Relaxed structures: InP

The crystal structure of InP was changed from zinc blende to wurtzite, rocksalt, NiAs type or WC type. The composition was held, and the atoms and the lattice relaxed within each structure's symmetry.

InP (P63mc), relaxed in RPBE (GPAW):
{"group": "P6_3mc", "cell": {"a": 4.241, "c": 6.955}, "sites": [["In", "2b", "1/3", "2/3", 0], ["P", "2b", "1/3", "2/3", 0.375]]}

InP (Fm-3m), relaxed in RPBE (GPAW):
{"group": "Fm-3m", "cell": {"a": 5.578}, "sites": [["In", "4a", 0, 0, 0], ["P", "4b", 0, 0, 0.5]]}

InP (P63/mmc), relaxed in RPBE (GPAW):
{"group": "P6_3/mmc", "cell": {"a": 3.914, "c": 6.657}, "sites": [["In", "2a", 0, 0, 0], ["P", "2c", "1/3", "2/3", 0.25]]}

InP (P-6m2), unstable to distortion according to a learned potential, relaxed in RPBE (GPAW):
{"group": "P-6m2", "cell": {"a": 3.899, "c": 3.44}, "sites": [["In", "1a", 0, 0, 0], ["P", "1d", "1/3", "2/3", 0.5]]}
